Relaxed structures: AuAl2

In AuAl2, one Al atom in 16 was replaced by Mn, Sb or Pt. All runs used one cell of 24 atoms, in which the atoms and the lattice relaxed.

AuAl2 (Fm-3m), relaxed in MS-B86bl (VASP):
{"group": "Fm-3m", "cell": {"a": 6.027}, "sites": [["Al", "8c", 0.25, 0.25, 0.25], ["Au", "4a", 0, 0, 0]]}

Mn substituting for Al in AuAl2 (Fm-3m), 1 in 16, spin-polarized, relaxed in r2SCAN (VASP):
{"group": "F-43m", "cell": {"a": 12.034}, "sites": [["Al", "4b", 0, 0, 0.5], ["Al", "4c", 0.25, 0.25, 0.25], ["Al", "4d", 0.25, 0.25, 0.75], ["Al", "24f", 0, 0, 0.2492], ["Al", "24g", 0.0007, 0.25, 0.75], ["Au", "16e", 0.1249, 0.1249, 0.6249], ["Au", "16e", 0.1272, 0.1272, 0.1272], ["Mn", "4a", 0, 0, 0]]}

Mn substituting for Al in AuAl2 (Fm-3m), 1 in 16, spin-polarized, relaxed in PBEsol (VASP):
{"group": "F-43m", "cell": {"a": 12.005}, "sites": [["Al", "4b", 0, 0, 0.5], ["Al", "4c", 0.25, 0.25, 0.25], ["Al", "4d", 0.25, 0.25, 0.75], ["Al", "24f", 0, 0, 0.2477], ["Al", "24g", 0.0005, 0.25, 0.75], ["Au", "16e", 0.1248, 0.1248, 0.6248], ["Au", "16e", 0.1265, 0.1265, 0.1265], ["Mn", "4a", 0, 0, 0]]}

Mn substituting for Al in AuAl2 (Fm-3m), 1 in 16, spin-polarized, relaxed in MS-B86bl (VASP):
{"group": "F-43m", "cell": {"a": 12.071}, "sites": [["Al", "4b", 0, 0, 0.5], ["Al", "4c", 0.25, 0.25, 0.25], ["Al", "4d", 0.25, 0.25, 0.75], ["Al", "24f", 0, 0, 0.2485], ["Al", "24g", 0.0007, 0.25, 0.75], ["Au", "16e", 0.1249, 0.1249, 0.6249], ["Au", "16e", 0.1271, 0.1271, 0.1271], ["Mn", "4a", 0, 0, 0]]}

Sb substituting for Al in AuAl2 (Fm-3m), 1 in 16, relaxed in r2SCAN (VASP):
{"group": "F-43m", "cell": {"a": 12.097}, "sites": [["Al", "4b", 0, 0, 0.5], ["Al", "4c", 0.25, 0.25, 0.25], ["Al", "4d", 0.25, 0.25, 0.75], ["Al", "24f", 0, 0, 0.2567], ["Al", "24g", 0.002, 0.25, 0.75], ["Au", "16e", 0.1257, 0.1257, 0.6257], ["Au", "16e", 0.1296, 0.1296, 0.1296], ["Sb", "4a", 0, 0, 0]]}

Sb substituting for Al in AuAl2 (Fm-3m), 1 in 16, relaxed in PBEsol (VASP):
{"group": "F-43m", "cell": {"a": 12.09}, "sites": [["Al", "4b", 0, 0, 0.5], ["Al", "4c", 0.25, 0.25, 0.25], ["Al", "4d", 0.25, 0.25, 0.75], ["Al", "24f", 0, 0, 0.2562], ["Al", "24g", 0.0018, 0.25, 0.75], ["Au", "16e", 0.1257, 0.1257, 0.6257], ["Au", "16e", 0.1297, 0.1297, 0.1297], ["Sb", "4a", 0, 0, 0]]}

Sb substituting for Al in AuAl2 (Fm-3m), 1 in 16, relaxed in MS-B86bl (VASP):
{"group": "F-43m", "cell": {"a": 12.137}, "sites": [["Al", "4b", 0, 0, 0.5], ["Al", "4c", 0.25, 0.25, 0.25], ["Al", "4d", 0.25, 0.25, 0.75], ["Al", "24f", 0, 0, 0.2562], ["Al", "24g", 0.0017, 0.25, 0.75], ["Au", "16e", 0.1257, 0.1257, 0.6257], ["Au", "16e", 0.1293, 0.1293, 0.1293], ["Sb", "4a", 0, 0, 0]]}

Pt substituting for Al in AuAl2 (Fm-3m), 1 in 16, relaxed in r2SCAN (VASP):
{"group": "F-43m", "cell": {"a": 12.027}, "sites": [["Al", "4b", 0, 0, 0.5], ["Al", "4c", 0.25, 0.25, 0.25], ["Al", "4d", 0.25, 0.25, 0.75], ["Al", "24f", 0, 0, 0.2416], ["Al", "24g", 0.0021, 0.25, 0.75], ["Au", "16e", 0.1247, 0.1247, 0.6247], ["Au", "16e", 0.1307, 0.1307, 0.1307], ["Pt", "4a", 0, 0, 0]]}

Pt substituting for Al in AuAl2 (Fm-3m), 1 in 16, relaxed in PBEsol (VASP):
{"group": "F-43m", "cell": {"a": 12.012}, "sites": [["Al", "4b", 0, 0, 0.5], ["Al", "4c", 0.25, 0.25, 0.25], ["Al", "4d", 0.25, 0.25, 0.75], ["Al", "24f", 0, 0, 0.2406], ["Al", "24g", 0.0022, 0.25, 0.75], ["Au", "16e", 0.1246, 0.1246, 0.6246], ["Au", "16e", 0.1306, 0.1306, 0.1306], ["Pt", "4a", 0, 0, 0]]}

Pt substituting for Al in AuAl2 (Fm-3m), 1 in 16, relaxed in MS-B86bl (VASP):
{"group": "F-43m", "cell": {"a": 12.057}, "sites": [["Al", "4b", 0, 0, 0.5], ["Al", "4c", 0.25, 0.25, 0.25], ["Al", "4d", 0.25, 0.25, 0.75], ["Al", "24f", 0, 0, 0.2397], ["Al", "24g", 0.002, 0.25, 0.75], ["Au", "16e", 0.1246, 0.1246, 0.6246], ["Au", "16e", 0.1305, 0.1305, 0.1305], ["Pt", "4a", 0, 0, 0]]}
